Ta3PbC (Cmcm)

Ta3PbC was built from Ta3SiC (Cmcm) by replacing Si by Pb.

How was it computed?
We optimised the atoms and lattice with plane-wave r2SCAN, keeping the symmetry. For comparison we relaxed it with the hybrid HSE06, PBEsol and the hybrid HISS.

Computing times, on virtual CPUs of a shared AMD EPYC server
Method | k-points | One run
r2SCAN | 11×11×4 | 2 min on 1 CPU
PBEsol | 11×11×4 | 83 s on 1 CPU
r2SCAN+rVV10+SOC | 11×11×4 | 98 s on 4 CPUs
HISS | 10×10×4 | 60 s on 12 CPUs
HSE06 | 10×10×4 | 50 s on 12 CPUs
One run is the wall time to compute the 10-atom cell from scratch, at fixed geometry with those k-points, plus any analysis of its bands, orbitals and charges, which differs between methods.

The cell's proportions changed by 25% as it relaxed. A machine-learned potential finds that this structure, once disturbed, distorts and gains at least 13 meV per atom. The formation energy's elemental references include diamond-cubic C. HSE06 tends to make a metal's bands too wide and its moments too large, so a GGA is often nearer to measurement. HISS tends to make a metal's bands too wide and its moments too large, so a GGA is often nearer to measurement. HISS is a doubly range-separated hybrid on PBE, with exact exchange only at middle range. The density of states is a broadened average over interpolated bands, and can be 20% or more from the value at the Fermi level itself.

Where are the atoms?
data_Ta3PbC
_symmetry_space_group_name_H-M 'Cmcm'
_symmetry_Int_Tables_number 63
_cell_length_a 3.268
_cell_length_b 12.644
_cell_length_c 8.243
_cell_angle_alpha 90
_cell_angle_beta 90
_cell_angle_gamma 90
loop_
_atom_site_label
_atom_site_fract_x
_atom_site_fract_y
_atom_site_fract_z
C1 0 0 0
Pb1 0 0.2633 0.25
Ta1 0 0.0419 0.75
Ta2 0 0.6068 0.0611

What does the calculation predict?
Property | r2SCAN | HSE06 | PBEsol | HISS
Formation energy (eV/atom) | −0.151 | −0.197 | −0.142 | n/a
Volume per atom (Å³) | 17.03 | 16.87 | 16.65 | 16.69
Bulk modulus (GPa) | 142 | n/a | 158 | n/a
Density of states at E_F (states/eV per atom) | 0.53 | 0.44 | 0.54 | 0.40
Shear modulus (GPa) | 60 | n/a | 63 | n/a
Debye temperature from elasticity (K) | 261 | n/a | 265 | n/a

It has no band gap in r2SCAN, and the states at the Fermi level are mainly Ta d. It has none in HISS or HSE06 either. The machine-learned potential MACE-MPA-0 has no result, as it relaxes the crystal to another structure.

What is known of its stability?
At 0 K, PBEsol finds no imaginary vibration at the zone centre.